Relaxed structures: Ba2HfO4

In Ba2HfO4, every Ba atom was replaced by Ca, Sr or Pb. Each began in the structure of Ba2HfO4, and the atoms and the lattice relaxed within its symmetry.

Ba2HfO4 (I4/mmm), relaxed in HSE06 (VASP):
{"group": "I4/mmm", "cell": {"a": 4.149, "c": 13.426}, "sites": [["Ba", "4e", 0, 0, 0.3524], ["Hf", "2a", 0, 0, 0], ["O", "4c", 0, 0.5, 0], ["O", "4e", 0, 0, 0.1557]]}

Ba2HfO4 (I4/mmm), relaxed in vdW-DF3-opt2 (Quantum ESPRESSO):
{"group": "I4/mmm", "cell": {"a": 4.164, "c": 13.5}, "sites": [["Ba", "4e", 0, 0, 0.3524], ["Hf", "2a", 0, 0, 0], ["O", "4c", 0, 0.5, 0], ["O", "4e", 0, 0, 0.1563]]}

Ba2HfO4 (I4/mmm), relaxed in LDA (Quantum ESPRESSO):
{"group": "I4/mmm", "cell": {"a": 4.113, "c": 13.284}, "sites": [["Ba", "4e", 0, 0, 0.3526], ["Hf", "2a", 0, 0, 0], ["O", "4c", 0, 0.5, 0], ["O", "4e", 0, 0, 0.1568]]}

Ba2HfO4 (I4/mmm), relaxed in rSCAN (VASP):
{"group": "I4/mmm", "cell": {"a": 4.148, "c": 13.46}, "sites": [["Ba", "4e", 0, 0, 0.3523], ["Hf", "2a", 0, 0, 0], ["O", "4c", 0, 0.5, 0], ["O", "4e", 0, 0, 0.1556]]}

Ba2HfO4 (I4/mmm), relaxed in B3PW91 (VASP):
{"group": "I4/mmm", "cell": {"a": 4.158, "c": 13.462}, "sites": [["Ba", "4e", 0, 0, 0.3524], ["Hf", "2a", 0, 0, 0], ["O", "4c", 0, 0.5, 0], ["O", "4e", 0, 0, 0.1556]]}

Ba2HfO4 (I4/mmm), relaxed in BLYP (SIESTA):
{"group": "I4/mmm", "cell": {"a": 4.241, "c": 13.777}, "sites": [["Ba", "4e", 0, 0, 0.3523], ["Hf", "2a", 0, 0, 0], ["O", "4c", 0, 0.5, 0], ["O", "4e", 0, 0, 0.1552]]}

Ca2HfO4 (I4/mmm), unstable to distortion according to a learned potential, relaxed in vdW-DF3-opt2 (Quantum ESPRESSO):
{"group": "I4/mmm", "cell": {"a": 4.054, "c": 12.043}, "sites": [["Ca", "4e", 0, 0, 0.3523], ["Hf", "2a", 0, 0, 0], ["O", "4c", 0, 0.5, 0], ["O", "4e", 0, 0, 0.1724]]}

Ca2HfO4 (I4/mmm), unstable to distortion according to a learned potential, relaxed in LDA (Quantum ESPRESSO):
{"group": "I4/mmm", "cell": {"a": 4.009, "c": 11.839}, "sites": [["Ca", "4e", 0, 0, 0.3531], ["Hf", "2a", 0, 0, 0], ["O", "4c", 0, 0.5, 0], ["O", "4e", 0, 0, 0.1731]]}

Ca2HfO4 (I4/mmm), unstable to distortion according to a learned potential, relaxed in rSCAN (VASP):
{"group": "I4/mmm", "cell": {"a": 4.032, "c": 12.055}, "sites": [["Ca", "4e", 0, 0, 0.3524], ["Hf", "2a", 0, 0, 0], ["O", "4c", 0, 0.5, 0], ["O", "4e", 0, 0, 0.1712]]}

Ca2HfO4 (I4/mmm), unstable to distortion according to a learned potential, relaxed in B3PW91 (VASP):
{"group": "I4/mmm", "cell": {"a": 4.049, "c": 12.073}, "sites": [["Ca", "4e", 0, 0, 0.3516], ["Hf", "2a", 0, 0, 0], ["O", "4c", 0, 0.5, 0], ["O", "4e", 0, 0, 0.1711]]}

Ca2HfO4 (I4/mmm), unstable to distortion according to a learned potential, relaxed in BLYP (SIESTA):
{"group": "I4/mmm", "cell": {"a": 4.118, "c": 12.252}, "sites": [["Ca", "4e", 0, 0, 0.3508], ["Hf", "2a", 0, 0, 0], ["O", "4c", 0, 0.5, 0], ["O", "4e", 0, 0, 0.1717]]}

Sr2HfO4 (I4/mmm), unstable to distortion according to a learned potential, relaxed in HSE06 (VASP):
{"group": "I4/mmm", "cell": {"a": 4.079, "c": 12.729}, "sites": [["Hf", "2a", 0, 0, 0], ["O", "4c", 0, 0.5, 0], ["O", "4e", 0, 0, 0.1635], ["Sr", "4e", 0, 0, 0.3525]]}

Sr2HfO4 (I4/mmm), unstable to distortion according to a learned potential, relaxed in vdW-DF3-opt2 (Quantum ESPRESSO):
{"group": "I4/mmm", "cell": {"a": 4.089, "c": 12.734}, "sites": [["Hf", "2a", 0, 0, 0], ["O", "4c", 0, 0.5, 0], ["O", "4e", 0, 0, 0.1648], ["Sr", "4e", 0, 0, 0.3527]]}

Sr2HfO4 (I4/mmm), unstable to distortion according to a learned potential, relaxed in LDA (Quantum ESPRESSO):
{"group": "I4/mmm", "cell": {"a": 4.041, "c": 12.52}, "sites": [["Hf", "2a", 0, 0, 0], ["O", "4c", 0, 0.5, 0], ["O", "4e", 0, 0, 0.1654], ["Sr", "4e", 0, 0, 0.3532]]}

Sr2HfO4 (I4/mmm), unstable to distortion according to a learned potential, relaxed in rSCAN (VASP):
{"group": "I4/mmm", "cell": {"a": 4.073, "c": 12.742}, "sites": [["Hf", "2a", 0, 0, 0], ["O", "4c", 0, 0.5, 0], ["O", "4e", 0, 0, 0.1637], ["Sr", "4e", 0, 0, 0.3526]]}

Sr2HfO4 (I4/mmm), unstable to distortion according to a learned potential, relaxed in BLYP (SIESTA):
{"group": "I4/mmm", "cell": {"a": 4.157, "c": 12.989}, "sites": [["Hf", "2a", 0, 0, 0], ["O", "4c", 0, 0.5, 0], ["O", "4e", 0, 0, 0.1637], ["Sr", "4e", 0, 0, 0.3517]]}

Pb2HfO4 (I4/mmm), unstable to distortion according to a learned potential, relaxed in HSE06 (VASP):
{"group": "I4/mmm", "cell": {"a": 4.101, "c": 12.796}, "sites": [["Hf", "2a", 0, 0, 0], ["O", "4c", 0, 0.5, 0], ["O", "4e", 0, 0, 0.164], ["Pb", "4e", 0, 0, 0.3482]]}

Pb2HfO4 (I4/mmm), unstable to distortion according to a learned potential, relaxed in PBEsol (VASP):
{"group": "I4/mmm", "cell": {"a": 4.089, "c": 12.758}, "sites": [["Hf", "2a", 0, 0, 0], ["O", "4c", 0, 0.5, 0], ["O", "4e", 0, 0, 0.1642], ["Pb", "4e", 0, 0, 0.3488]]}

Pb2HfO4 (I4/mmm), unstable to distortion according to a learned potential, relaxed in r2SCAN (VASP):
{"group": "I4/mmm", "cell": {"a": 4.098, "c": 12.847}, "sites": [["Hf", "2a", 0, 0, 0], ["O", "4c", 0, 0.5, 0], ["O", "4e", 0, 0, 0.1636], ["Pb", "4e", 0, 0, 0.3482]]}

Pb2HfO4 (I4/mmm), unstable to distortion according to a learned potential, relaxed in vdW-DF3-opt2 (Quantum ESPRESSO):
{"group": "I4/mmm", "cell": {"a": 4.113, "c": 12.853}, "sites": [["Hf", "2a", 0, 0, 0], ["O", "4c", 0, 0.5, 0], ["O", "4e", 0, 0, 0.1644], ["Pb", "4e", 0, 0, 0.3484]]}

Pb2HfO4 (I4/mmm), unstable to distortion according to a learned potential, relaxed in LDA (Quantum ESPRESSO):
{"group": "I4/mmm", "cell": {"a": 4.064, "c": 12.619}, "sites": [["Hf", "2a", 0, 0, 0], ["O", "4c", 0, 0.5, 0], ["O", "4e", 0, 0, 0.1652], ["Pb", "4e", 0, 0, 0.349]]}

Pb2HfO4 (I4/mmm), unstable to distortion according to a learned potential, relaxed in rSCAN (VASP):
{"group": "I4/mmm", "cell": {"a": 4.084, "c": 12.775}, "sites": [["Hf", "2a", 0, 0, 0], ["O", "4c", 0, 0.5, 0], ["O", "4e", 0, 0, 0.1642], ["Pb", "4e", 0, 0, 0.3488]]}

Pb2HfO4 (I4/mmm), unstable to distortion according to a learned potential, relaxed in BLYP (SIESTA):
{"group": "I4/mmm", "cell": {"a": 4.182, "c": 13.208}, "sites": [["Hf", "2a", 0, 0, 0], ["O", "4c", 0, 0.5, 0], ["O", "4e", 0, 0, 0.1622], ["Pb", "4e", 0, 0, 0.3478]]}

Pb2HfO4 (I4/mmm), held on the lattice of Ba2HfO4, relaxed in HSE06 (VASP):
{"group": "I4/mmm", "cell": {"a": 4.149, "c": 13.428}, "sites": [["Hf", "2a", 0, 0, 0], ["O", "4c", 0, 0.5, 0], ["O", "4e", 0, 0, 0.1598], ["Pb", "4e", 0, 0, 0.3475]]}

Pb2HfO4 (I4/mmm), held on the lattice of Ba2HfO4, relaxed in PBEsol (VASP):
{"group": "I4/mmm", "cell": {"a": 4.135, "c": 13.332}, "sites": [["Hf", "2a", 0, 0, 0], ["O", "4c", 0, 0.5, 0], ["O", "4e", 0, 0, 0.1607], ["Pb", "4e", 0, 0, 0.3476]]}

Pb2HfO4 (I4/mmm), held on the lattice of Ba2HfO4, relaxed in r2SCAN (VASP):
{"group": "I4/mmm", "cell": {"a": 4.152, "c": 13.48}, "sites": [["Hf", "2a", 0, 0, 0], ["O", "4c", 0, 0.5, 0], ["O", "4e", 0, 0, 0.1596], ["Pb", "4e", 0, 0, 0.3474]]}

Pb2HfO4 (I4/mmm), held on the lattice of Ba2HfO4, relaxed in vdW-DF3-opt2 (Quantum ESPRESSO):
{"group": "I4/mmm", "cell": {"a": 4.163, "c": 13.498}, "sites": [["Hf", "2a", 0, 0, 0], ["O", "4c", 0, 0.5, 0], ["O", "4e", 0, 0, 0.1604], ["Pb", "4e", 0, 0, 0.3472]]}

Pb2HfO4 (I4/mmm), held on the lattice of Ba2HfO4, relaxed in LDA (Quantum ESPRESSO):
{"group": "I4/mmm", "cell": {"a": 4.113, "c": 13.284}, "sites": [["Hf", "2a", 0, 0, 0], ["O", "4c", 0, 0.5, 0], ["O", "4e", 0, 0, 0.1613], ["Pb", "4e", 0, 0, 0.3471]]}

Pb2HfO4 (I4/mmm), held on the lattice of Ba2HfO4, relaxed in rSCAN (VASP):
{"group": "I4/mmm", "cell": {"a": 4.148, "c": 13.463}, "sites": [["Hf", "2a", 0, 0, 0], ["O", "4c", 0, 0.5, 0], ["O", "4e", 0, 0, 0.16], ["Pb", "4e", 0, 0, 0.3475]]}

Pb2HfO4 (I4/mmm), held on the lattice of Ba2HfO4, relaxed in BLYP (SIESTA):
{"group": "I4/mmm", "cell": {"a": 4.242, "c": 13.774}, "sites": [["Hf", "2a", 0, 0, 0], ["O", "4c", 0, 0.5, 0], ["O", "4e", 0, 0, 0.1586], ["Pb", "4e", 0, 0, 0.3476]]}
